Relaxed structures: MgCdZn4S6

One point defect at a time was put into MgCdZn4S6: Cd vacancy; Zn-on-Cd antisite. The perfect cell has 48 atoms. Its lattice was held, and the atoms relaxed.

MgCdZn4S6 (R3m), relaxed in r2SCAN:
{"group": "R3m", "cell": {"a": 3.89, "c": 57.66}, "sites": [["Cd", "3a", 0, 0, 0.6094], ["Mg", "3a", 0, 0, 0.7237], ["S", "3a", 0, 0, 0.1788], ["S", "3a", 0, 0, 0.4054], ["S", "3a", 0, 0, 0.5655], ["S", "3a", 0, 0, 0.6812], ["S", "3a", 0, 0, 0.7922], ["S", "3a", 0, 0, 0.9612], ["Zn", "3a", 0, 0, 0.0015], ["Zn", "3a", 0, 0, 0.2193], ["Zn", "3a", 0, 0, 0.4459], ["Zn", "3a", 0, 0, 0.8326]]}

MgCdZn4S6 (R3m), relaxed in PBEsol:
{"group": "R3m", "cell": {"a": 3.866, "c": 57.325}, "sites": [["Cd", "3a", 0, 0, 0.6093], ["Mg", "3a", 0, 0, 0.7236], ["S", "3a", 0, 0, 0.1789], ["S", "3a", 0, 0, 0.4057], ["S", "3a", 0, 0, 0.5656], ["S", "3a", 0, 0, 0.6809], ["S", "3a", 0, 0, 0.7923], ["S", "3a", 0, 0, 0.9609], ["Zn", "3a", 0, 0, 0.0012], ["Zn", "3a", 0, 0, 0.2194], ["Zn", "3a", 0, 0, 0.4461], ["Zn", "3a", 0, 0, 0.8328]]}

MgCdZn4S6 (R3m), relaxed in r2SCAN+D3(BJ):
{"group": "R3m", "cell": {"a": 3.868, "c": 57.392}, "sites": [["Cd", "3a", 0, 0, 0.6093], ["Mg", "3a", 0, 0, 0.7237], ["S", "3a", 0, 0, 0.1788], ["S", "3a", 0, 0, 0.4054], ["S", "3a", 0, 0, 0.5655], ["S", "3a", 0, 0, 0.6813], ["S", "3a", 0, 0, 0.7922], ["S", "3a", 0, 0, 0.9612], ["Zn", "3a", 0, 0, 0.0015], ["Zn", "3a", 0, 0, 0.2192], ["Zn", "3a", 0, 0, 0.4459], ["Zn", "3a", 0, 0, 0.8326]]}

A neutral Cd vacancy in MgCdZn4S6 (R3m), 48-atom cell, relaxed in r2SCAN:
{"group": "R3m", "cell": {"a": 7.779, "c": 57.66}, "sites": [["Cd", "9b", 0.0095, 0.5048, 0.89], ["Mg", "3a", 0, 0, 0.7761], ["Mg", "9b", 0.0004, 0.5002, 0.7767], ["S", "3a", 0, 0, 0.0948], ["S", "3a", 0, 0, 0.3209], ["S", "3a", 0, 0, 0.5393], ["S", "3a", 0, 0, 0.7077], ["S", "3a", 0, 0, 0.8187], ["S", "3a", 0, 0, 0.9324], ["S", "9b", 0.0002, 0.5001, 0.3207], ["S", "9b", 0.0002, 0.5001, 0.7077], ["S", "9b", 0.0011, 0.5005, 0.0947], ["S", "9b", 0.0015, 0.5007, 0.8196], ["S", "9b", 0.0296, 0.5148, 0.5401], ["S", "9b", 0.1669, 0.3339, 0.2673], ["Zn", "3a", 0, 0, 0.0541], ["Zn", "3a", 0, 0, 0.2801], ["Zn", "3a", 0, 0, 0.4989], ["Zn", "3a", 0, 0, 0.6668], ["Zn", "9b", 0.0003, 0.5001, 0.054], ["Zn", "9b", 0.0009, 0.5005, 0.6669], ["Zn", "9b", 0.003, 0.5015, 0.5002], ["Zn", "9b", 0.1727, 0.3454, 0.613]]}

A neutral Cd vacancy in MgCdZn4S6 (R3m), 48-atom cell, relaxed in PBEsol:
{"group": "R3m", "cell": {"a": 7.731, "c": 57.325}, "sites": [["Cd", "9b", 0.0115, 0.5058, 0.8899], ["Mg", "3a", 0, 0, 0.7762], ["Mg", "9b", 0.0005, 0.5002, 0.777], ["S", "3a", 0, 0, 0.0946], ["S", "3a", 0, 0, 0.3207], ["S", "3a", 0, 0, 0.5396], ["S", "3a", 0, 0, 0.7075], ["S", "3a", 0, 0, 0.819], ["S", "3a", 0, 0, 0.9317], ["S", "9b", 0.0001, 0.5001, 0.3204], ["S", "9b", 0.0003, 0.5001, 0.7075], ["S", "9b", 0.0014, 0.5007, 0.0945], ["S", "9b", 0.0019, 0.5009, 0.8202], ["S", "9b", 0.0349, 0.5174, 0.5406], ["S", "9b", 0.167, 0.334, 0.2671], ["Zn", "3a", 0, 0, 0.0539], ["Zn", "3a", 0, 0, 0.2799], ["Zn", "3a", 0, 0, 0.4993], ["Zn", "3a", 0, 0, 0.6666], ["Zn", "9b", 0.0003, 0.5002, 0.0539], ["Zn", "9b", 0.001, 0.5005, 0.6667], ["Zn", "9b", 0.0035, 0.5018, 0.5007], ["Zn", "9b", 0.1732, 0.3464, 0.6128]]}

A neutral Cd vacancy in MgCdZn4S6 (R3m), 48-atom cell, relaxed in r2SCAN+D3(BJ):
{"group": "R3m", "cell": {"a": 7.737, "c": 57.392}, "sites": [["Cd", "9b", 0.0107, 0.5053, 0.39], ["Mg", "3a", 0, 0, 0.2761], ["Mg", "9b", 0.0005, 0.5002, 0.2769], ["S", "3a", 0, 0, 0.0393], ["S", "3a", 0, 0, 0.2076], ["S", "3a", 0, 0, 0.3187], ["S", "3a", 0, 0, 0.4317], ["S", "3a", 0, 0, 0.5948], ["S", "3a", 0, 0, 0.8209], ["S", "9b", 0.0003, 0.5001, 0.2076], ["S", "9b", 0.0014, 0.5007, 0.5947], ["S", "9b", 0.0019, 0.5009, 0.3198], ["S", "9b", 0.0337, 0.5169, 0.0403], ["S", "9b", 0.1667, 0.3334, 0.1539], ["S", "9b", 0.167, 0.3339, 0.7673], ["Zn", "3a", 0, 0, 0.1667], ["Zn", "3a", 0, 0, 0.5541], ["Zn", "3a", 0, 0, 0.7801], ["Zn", "3a", 0, 0, 0.999], ["Zn", "9b", 0.0003, 0.5002, 0.554], ["Zn", "9b", 0.0011, 0.5006, 0.1669], ["Zn", "9b", 0.0037, 0.5018, 0.0004], ["Zn", "9b", 0.1733, 0.3466, 0.1129]]}

A neutral Zn-on-Cd antisite in MgCdZn4S6 (R3m), 48-atom cell, relaxed in r2SCAN:
{"group": "R3m", "cell": {"a": 7.779, "c": 57.66}, "sites": [["Cd", "9b", 0.0017, 0.5009, 0.8906], ["Mg", "3a", 0, 0, 0.7763], ["Mg", "9b", 0.0004, 0.5002, 0.7768], ["S", "3a", 0, 0, 0.0948], ["S", "3a", 0, 0, 0.3212], ["S", "3a", 0, 0, 0.5391], ["S", "3a", 0, 0, 0.7073], ["S", "3a", 0, 0, 0.819], ["S", "3a", 0, 0, 0.931], ["S", "9b", 0.0004, 0.5002, 0.7077], ["S", "9b", 0.0007, 0.5003, 0.0947], ["S", "9b", 0.0007, 0.5004, 0.9344], ["S", "9b", 0.0017, 0.5008, 0.8196], ["S", "9b", 0.017, 0.5085, 0.5402], ["S", "9b", 0.1676, 0.3353, 0.6538], ["Zn", "3a", 0, 0, 0.0542], ["Zn", "3a", 0, 0, 0.2807], ["Zn", "3a", 0, 0, 0.4989], ["Zn", "3a", 0, 0, 0.6665], ["Zn", "3a", 0, 0, 0.8894], ["Zn", "9b", 0.0008, 0.5004, 0.6671], ["Zn", "9b", 0.0029, 0.5014, 0.4996], ["Zn", "9b", 0.1668, 0.3336, 0.3874], ["Zn", "9b", 0.1689, 0.3379, 0.613]]}

A neutral Zn-on-Cd antisite in MgCdZn4S6 (R3m), 48-atom cell, relaxed in PBEsol:
{"group": "R3m", "cell": {"a": 7.731, "c": 57.325}, "sites": [["Cd", "9b", 0.0019, 0.501, 0.8906], ["Mg", "3a", 0, 0, 0.7764], ["Mg", "9b", 0.0005, 0.5002, 0.7769], ["S", "3a", 0, 0, 0.0946], ["S", "3a", 0, 0, 0.3211], ["S", "3a", 0, 0, 0.5394], ["S", "3a", 0, 0, 0.7072], ["S", "3a", 0, 0, 0.8193], ["S", "3a", 0, 0, 0.9311], ["S", "9b", 0.0004, 0.5002, 0.7076], ["S", "9b", 0.0007, 0.5004, 0.9343], ["S", "9b", 0.0008, 0.5004, 0.0945], ["S", "9b", 0.0018, 0.5009, 0.8199], ["S", "9b", 0.017, 0.5085, 0.5405], ["S", "9b", 0.1676, 0.3351, 0.6537], ["Zn", "3a", 0, 0, 0.054], ["Zn", "3a", 0, 0, 0.2806], ["Zn", "3a", 0, 0, 0.4991], ["Zn", "3a", 0, 0, 0.6664], ["Zn", "3a", 0, 0, 0.8897], ["Zn", "9b", 0.0007, 0.5004, 0.667], ["Zn", "9b", 0.0029, 0.5014, 0.4998], ["Zn", "9b", 0.1668, 0.3336, 0.3872], ["Zn", "9b", 0.1689, 0.3377, 0.6129]]}

A neutral Zn-on-Cd antisite in MgCdZn4S6 (R3m), 48-atom cell, relaxed in r2SCAN+D3(BJ):
{"group": "R3m", "cell": {"a": 7.737, "c": 57.392}, "sites": [["Cd", "9b", 0.0018, 0.5009, 0.3906], ["Mg", "3a", 0, 0, 0.2763], ["Mg", "9b", 0.0004, 0.5002, 0.2768], ["S", "3a", 0, 0, 0.0391], ["S", "3a", 0, 0, 0.2073], ["S", "3a", 0, 0, 0.319], ["S", "3a", 0, 0, 0.431], ["S", "3a", 0, 0, 0.5948], ["S", "3a", 0, 0, 0.8212], ["S", "9b", 0.0004, 0.5002, 0.2077], ["S", "9b", 0.0007, 0.5004, 0.5947], ["S", "9b", 0.0007, 0.5004, 0.4344], ["S", "9b", 0.0017, 0.5009, 0.3196], ["S", "9b", 0.0171, 0.5085, 0.0402], ["S", "9b", 0.1677, 0.3353, 0.1538], ["Zn", "3a", 0, 0, 0.1665], ["Zn", "3a", 0, 0, 0.3894], ["Zn", "3a", 0, 0, 0.5542], ["Zn", "3a", 0, 0, 0.7807], ["Zn", "3a", 0, 0, 0.9989], ["Zn", "9b", 0.0008, 0.5004, 0.1671], ["Zn", "9b", 0.0028, 0.5014, 0.9996], ["Zn", "9b", 0.1668, 0.3336, 0.8874], ["Zn", "9b", 0.1691, 0.3381, 0.113]]}
